Relaxed structures: Zr2CuSe4

One point defect at a time was put into Zr2CuSe4: Cu vacancy; Cu-on-Se antisite; Zr vacancy. The perfect cell has 28 atoms. Its lattice was held, and the atoms relaxed.

Zr2CuSe4 (I41/amd), relaxed in PBEsol (Quantum ESPRESSO):
{"group": "I4_1/amd", "origin": 2, "cell": {"a": 7.62, "c": 10.776}, "sites": [["Cu", "4b", 0, 0.25, 0.375], ["Se", "16h", 0, 0.0013, 0.7507], ["Zr", "8c", 0, 0, 0]]}

A neutral Cu vacancy in Zr2CuSe4 (I41/amd), 28-atom cell, relaxed in PBEsol (Quantum ESPRESSO):
{"group": "P-4m2", "cell": {"a": 7.62, "c": 10.776}, "sites": [["Cu", "1b", 0.5, 0.5, 0], ["Cu", "2g", 0, 0.5, 0.2497], ["Se", "4j", 0, 0.2467, 0.6219], ["Se", "4j", 0, 0.2496, 0.1215], ["Se", "4k", 0.2479, 0.5, 0.8734], ["Se", "4k", 0.2548, 0.5, 0.374], ["Zr", "4j", 0, 0.249, 0.8691], ["Zr", "4k", 0.2423, 0.5, 0.6231]]}

A neutral Cu-on-Se antisite in Zr2CuSe4 (I41/amd), 28-atom cell, relaxed in PBEsol (Quantum ESPRESSO):
28
Lattice="5.388 0 5.388 5.388 0 -5.388 0 10.776 0" pbc="T T T"
Se 4.073 1.333 -4.041
Zr 4.023 9.384 -4.004
Se 4.019 4.044 -1.369
Se 6.728 6.735 -1.352
Zr 4.011 6.773 -1.377
Zr 1.384 9.384 -1.365
Se 1.347 1.333 -1.315
Se 6.781 1.394 -1.329
Zr 6.661 4.088 -1.331
Se 4.056 9.442 -1.332
Cu 5.389 0.061 0.001
Cu 0.034 5.37 0.034
Zr 4.057 4.088 1.273
Se 6.728 4.067 1.34
Se 4.036 6.735 1.34
Se 9.395 6.701 1.324
Zr 6.731 6.776 1.343
Se 1.332 9.423 1.332
Se 6.735 9.451 1.347
Zr 1.372 1.32 1.372
Se 4.059 1.394 1.393
Se 1.359 3.995 1.359
Cu 8.066 2.67 2.678
Cu 2.694 8.099 2.694
Cu 4.011 4.021 4.011
Se 6.712 6.701 4.007
Zr 4.071 1.273 4.071
Se 4.058 9.421 4.058

A neutral Zr vacancy in Zr2CuSe4 (I41/amd), 28-atom cell, relaxed in PBEsol (Quantum ESPRESSO):
{"group": "P2/m", "cell": {"a": 7.62, "b": 7.62, "c": 10.776, "beta": 90.0}, "sites": [["Cu", "2m", 0.2376, 0, 0.8857], ["Cu", "2n", 0.2561, 0.5, 0.6239], ["Se", "2m", 0.0065, 0, 0.2524], ["Se", "2m", 0.4943, 0, 0.7498], ["Se", "2n", 0.0036, 0.5, 0.2513], ["Se", "2n", 0.4941, 0.5, 0.2512], ["Se", "4o", 0.2502, 0.2459, 0.4971], ["Se", "4o", 0.2516, 0.2596, 0.0018], ["Zr", "1b", 0, 0.5, 0], ["Zr", "1c", 0, 0, 0.5], ["Zr", "1g", 0.5, 0, 0.5], ["Zr", "4o", 0.2582, 0.2546, 0.2392]]}
